Relaxed structures: ScTaO4

In ScTaO4, one Sc atom in 4 was replaced by Ce or Gd. All runs used one cell of 24 atoms, in which the atoms and the lattice relaxed.

ScTaO4 (P2/c), relaxed in PBEsol:
{"group": "P2/c", "cell": {"a": 4.797, "b": 5.67, "c": 5.093, "beta": 91.41}, "sites": [["O", "4g", 0.2348, 0.1149, 0.0939], ["O", "4g", 0.282, 0.3933, 0.5653], ["Sc", "2e", 0, 0.1769, 0.75], ["Ta", "2f", 0.5, 0.3222, 0.25]]}

Ce substituting for Sc in ScTaO4 (P2/c), 1 in 4, spin-polarized, relaxed in PBEsol:
24
Lattice="-4.6916 0 -5.0902 5.1257 0 -5.2558 4.9087 -5.667 -0.0828" pbc="T T T"
Sc 0.333 -1.076 -9.15
Ta 2.834 -3.836 -9.094
O 4.091 -5.114 -8.491
O 3.898 -2.34 -8.052
O 1.753 -3.474 -7.433
O 1.483 -0.683 -7.43
Ce 5.18 -4.501 -6.549
Ta 2.664 -1.814 -6.511
O 3.979 -0.627 -5.811
O -1.21 -3.474 -5.5
O -0.94 -0.683 -5.502
O 3.714 -3.26 -5.396
O 6.462 -2.34 -5.046
O 1.542 -2.198 -4.932
O 1.357 -5.011 -4.713
O 6.269 -5.114 -4.607
Ta 2.617 -3.843 -3.921
Sc 0.21 -1.076 -3.782
O 3.877 -5.011 -3.129
O 3.692 -2.198 -2.91
O 1.521 -3.26 -2.446
O 1.255 -0.627 -2.031
Sc 4.963 -4.63 -1.376
Ta 2.57 -1.814 -1.331

Gd substituting for Sc in ScTaO4 (P2/c), 1 in 4, spin-polarized, relaxed in PBEsol:
24
Lattice="-4.699 0 -5.0933 5.0644 0 -5.1964 4.8817 -5.6744 -0.0515" pbc="T T T"
Sc 0.293 -1.053 -9.074
Ta 2.761 -3.848 -9.029
O 4.002 -5.098 -8.36
O 3.818 -2.305 -8.017
O 1.679 -3.468 -7.391
O 1.417 -0.682 -7.34
Gd 5.11 -4.546 -6.483
Ta 2.626 -1.816 -6.455
O 3.926 -0.635 -5.729
O -1.222 -3.468 -5.471
O -0.961 -0.682 -5.522
O 3.652 -3.32 -5.403
O 6.402 -2.305 -4.948
O 1.514 -2.208 -4.867
O 1.312 -5.017 -4.675
O 6.218 -5.098 -4.606
Ta 2.578 -3.85 -3.884
Sc 0.164 -1.053 -3.788
O 3.844 -5.017 -3.093
O 3.642 -2.208 -2.902
O 1.504 -3.32 -2.366
O 1.23 -0.635 -2.04
Sc 4.927 -4.645 -1.338
Ta 2.53 -1.816 -1.313
